Crystal record: BaLaCr2O6 (Pmn21)

The starting structure is that of SrLaFe2O6 (R32), with Fe replaced by Cr, and Sr replaced by Ba.

Method
VASP relaxed the atoms and the lattice in PBE+U, with PBE PAW potentials (O, Cr_pv, Ba_sv_GW, La), a 520 eV cutoff, Gaussian smearing of 0.05 eV, U = 3.7 eV on Cr d and 4×4×3 k-points along the computed cell's own vectors. r2SCAN was run once at that geometry, with no U, from the same starting spins. Its potential for Cr has the 3p shell in the core. The spins are collinear and spin–orbit coupling is left out, so no moment has an orbital part. An atom's moment is the part within a sphere round it, so the atoms' moments needn't add up to the cell's. In a test, such moments on V to Ni lay typically 0.2 to 0.4 μB from measured ordered moments. In a test, a search of spin orders like the one below ended with antiparallel spins for three in four known antiferromagnets, and with parallel ones for seven in eight ferromagnets.

Computing times, on virtual CPUs of a shared server
Method | k-points | Work | Runs | Total CPU time
PBE+U (VASP) | 4×4×3 | 1 cell of 20 atoms, relaxed | 20 | 10 h
r2SCAN (VASP) | 4×4×3 | 1 cell of 20 atoms, fixed geometry | 1 | 70 min
A total includes any relaxation, mostly from another method's geometry, and further runs for band edges, spin states, other properties or references, whose cells and meshes can differ.

A machine-learned potential finds that the relaxed structure, once disturbed, distorts and gains about 9 meV per atom or more. In a metal, r2SCAN tends to overstate moments. The PBE+U formation energy is against the pure elements, each relaxed by the same method but with no U on Cr. It includes the fitted corrections of Wang et al. (2021) that the Materials Project uses: −0.687 eV for each O and −1.999 eV for each Cr. In a test on known compounds, such values lay typically 0.05 eV per atom from measured enthalpies, and over 0.18 in one case of ten. It doesn't show whether the crystal is stable against other compounds.

Structure
The crystal is orthorhombic (Pmn21). Its 20-atom cell in fractional coordinates:
a, b, c = 5.566, 5.57, 7.985 Å; α, β, γ = 90°, 90°, 90°
O 0.7468 0.2511 0.2719
O 0.7532 0.7511 0.2281
O 0.5162 0.9687 0.5
O 0.2282 0.2269 0.2813
O 0.0027 0.5662 0.5
O 0.7468 0.2511 0.7281
O 0.2718 0.7269 0.7813
O 0.2282 0.2269 0.7187
O 0.9838 0.4687 0
O 0.7532 0.7511 0.7719
O 0.4973 0.0662 0
O 0.2718 0.7269 0.2187
Cr 0.4962 0.0017 0.2503
Cr 0.4962 0.0017 0.7497
Cr 0.0038 0.5017 0.7503
Cr 0.0038 0.5017 0.2497
Ba 0.0053 0.9997 0
Ba 0.4947 0.4997 0.5
La 0.9738 0.0058 0.5
La 0.5262 0.5058 0

Spin moments in μB, in the same order of atoms:
PBE+U: 0.06 0.06 0.00 0.08 0.00 −0.06 −0.08 −0.08 0.00 −0.06 0.00 0.08 −2.58 2.59 2.59 −2.58 0.00 0.00 0.00 0.00
r2SCAN: 0.02 0.02 0.00 0.04 0.00 −0.02 −0.04 −0.04 0.00 −0.02 0.00 0.04 −2.44 2.44 2.44 −2.44 0.00 0.00 0.00 0.00

Results
Property | Method and value
Net spin moment of the 20-atom cell | PBE+U gives 0.02 μB, r2SCAN gives 0.01 μB
Formation energy | PBE+U gives −2.829 eV/atom
Volume | PBE+U gives 12.38 Å³ per atom

In PBE+U the state given has antiparallel spins that cancel, and no gap or one of under 0.1 eV. Its spins started with sizes of 4 μB on Cr. The cell was doubled to hold this order. The crystal was first relaxed from a start with parallel spins, and two other patterns of signs were then tried at that geometry. The lower lay 3 meV per atom of Cr below the first state, so it was relaxed in its turn and is the one given. The first had parallel spins, with a net moment of 10.00 μB for this cell. So small a difference leaves the true order open. The relaxation kept the symmetry of the atoms and their starting spins. Any distortions of under 0.02 Å were then averaged out. The crystal started in the space group R32 and ended in Pmn21. That change may belong to this one state at 0 K, and need not be seen in a sample.